Relaxed structures: Ag4TeS7

Biaxial strain was applied to Ag4TeS7 in the (001) plane. Positive strain is tensile. Indices refer to the conventional cell of the ordered crystal (P1). The atoms and the rest of the lattice relaxed, so that the only stress is the imposed one.

Ag4TeS7 (P1), relaxed in r2SCAN:
12
Lattice="-6.4989 0.0272 0.0079 3.197 -5.77 0.0175 1.7024 2.6099 7.268" pbc="T T T"
Ag 0.198 -4.185 0.332
Te -3.019 -2.025 0.365
S -0.841 -2.075 1.224
S 2.628 -4.026 1.407
S -3.969 -0.34 1.753
Ag 3.807 -4.234 3.637
Ag -2.707 -0.482 3.971
S 0.597 -2.324 4.156
S -0.344 -0.616 4.795
S -0.542 -3.902 4.966
S 2.383 -2.369 5.208
Ag -4.452 2.481 7.258

Ag4TeS7 (P1), +1.2% biaxial strain in the (001) plane, relaxed in r2SCAN:
12
Lattice="-6.5771 0.0283 0.0085 3.2362 -5.8392 -0.0058 1.7222 2.6693 7.1759" pbc="T T T"
Ag -6.232 -0.124 0.024
Ag 0.213 -4.203 0.344
Te -3.048 -2.047 0.324
S -0.87 -2.098 1.189
S 2.667 -4.052 1.365
S -4.002 -0.351 1.701
Ag 3.863 -4.271 3.601
Ag -2.737 -0.496 3.923
S 0.596 -2.335 4.072
S -0.354 -0.623 4.711
S -0.538 -3.925 4.879
S 2.386 -2.376 5.12

Ag4TeS7 (P1), +1.2% biaxial strain in the (001) plane, relaxed in PBEsol:
12
Lattice="-6.5028 0.0007 0.0041 3.1754 -5.7525 -0.0268 1.7184 2.6715 6.9473" pbc="T T T"
Ag -6.15 -0.19 0.042
Te -2.997 -2.01 0.233
Ag 0.248 -4.153 0.341
S -0.833 -2.094 1.161
S 2.636 -4 1.279
S -3.971 -0.332 1.644
Ag 3.759 -4.197 3.513
S 0.582 -2.279 3.855
Ag -2.755 -0.425 3.859
S -0.39 -0.586 4.552
S -0.56 -3.88 4.682
S 2.372 -2.326 4.931

Ag4TeS7 (P1), +2.4% biaxial strain in the (001) plane, relaxed in r2SCAN:
12
Lattice="-6.6509 0.0312 0.0698 3.2737 -5.9091 -0.068 1.6709 2.7406 7.1265" pbc="T T T"
Ag -6.348 -0.051 0.111
Te -3.109 -2.04 0.289
Ag 0.188 -4.195 0.402
S -0.92 -2.076 1.142
S 2.691 -4.042 1.308
S -4.041 -0.354 1.706
Ag -2.674 -4.268 3.537
Ag -2.743 -0.877 3.845
S 0.54 -2.314 4.064
S -0.392 -0.552 4.617
S -0.607 -3.867 4.883
S 2.316 -2.371 5.136

Ag4TeS7 (P1), +2.4% biaxial strain in the (001) plane, relaxed in PBEsol:
12
Lattice="-6.5757 0.0032 -0.0014 3.2119 -5.8214 -0.0492 1.7385 2.7343 6.8694" pbc="T T T"
Ag -6.222 -0.183 0.08
Te -3.018 -2.035 0.193
Ag 0.272 -4.172 0.334
S -0.852 -2.124 1.126
S 2.671 -4.028 1.245
S -3.992 -0.336 1.585
Ag 3.808 -4.238 3.486
S 0.577 -2.291 3.781
Ag -2.789 -0.408 3.81
S -0.407 -0.591 4.479
S -0.562 -3.904 4.607
S 2.374 -2.331 4.846

Ag4TeS7 (P1), +3.6% biaxial strain in the (001) plane, relaxed in r2SCAN:
12
Lattice="-6.7296 0.0315 0.0934 3.3104 -5.9788 -0.124 1.6614 2.8307 7.0716" pbc="T T T"
Te -3.147 -2.054 0.243
Ag -6.437 -0.024 0.179
Ag 0.187 -4.214 0.412
S -0.952 -2.093 1.095
S 2.722 -4.056 1.249
S -4.072 -0.37 1.672
Ag -2.671 -4.303 3.47
Ag -2.772 -0.99 3.797
S 0.515 -2.286 4.012
S -0.429 -0.515 4.531
S -0.646 -3.829 4.837
S 2.285 -2.341 5.09

Ag4TeS7 (P1), +3.6% biaxial strain in the (001) plane, relaxed in PBEsol:
12
Lattice="-6.6539 0.0039 0.1096 3.2487 -5.8909 -0.1657 1.6332 2.8455 6.8203" pbc="T T T"
Te -3.111 -1.996 0.127
Ag -6.381 -0.066 0.218
Ag 0.212 -4.122 0.42
S 2.673 -3.978 1.14
S -0.938 -2.059 1.072
S -4.047 -0.327 1.608
Ag -2.703 -4.249 3.361
Ag -2.754 -1.038 3.649
S 0.488 -2.232 3.807
S -0.473 -0.46 4.37
S -0.671 -3.782 4.642
S 2.258 -2.302 4.909

Ag4TeS7 (P1), +3.6% biaxial strain in the (001) plane, other dimensions held, relaxed in r2SCAN:
12
Lattice="-6.7331 0.029 0.0104 3.3129 -5.9778 0.0188 1.7613 2.7023 7.2681" pbc="T T T"
Ag -6.412 -0.054 0.095
Te -3.101 -2.102 0.326
Ag 0.223 -4.311 0.456
S -0.885 -2.138 1.126
S 2.775 -4.092 1.432
S -4.012 -0.386 1.723
Ag -2.664 -4.324 3.629
Ag -2.758 -0.998 3.891
S 0.541 -2.362 4.196
S -0.4 -0.576 4.656
S -0.619 -3.896 5.042
S 2.322 -2.404 5.264

Ag4TeS7 (P1), +3.6% biaxial strain in the (001) plane, other dimensions held, relaxed in PBEsol:
12
Lattice="-6.657 0.0007 0.0002 3.2507 -5.8889 -0.0002 1.7635 2.7039 7.0347" pbc="T T T"
Ag -6.289 -0.137 0.144
Te -3.045 -2.062 0.222
Ag 0.306 -4.229 0.44
S -0.847 -2.134 1.104
S 2.737 -4.033 1.341
S -3.972 -0.343 1.636
Ag 3.9 -4.223 3.582
Ag -2.756 -0.968 3.765
S 0.507 -2.326 3.987
S -0.439 -0.533 4.498
S -0.637 -3.867 4.844
S 2.303 -2.379 5.065
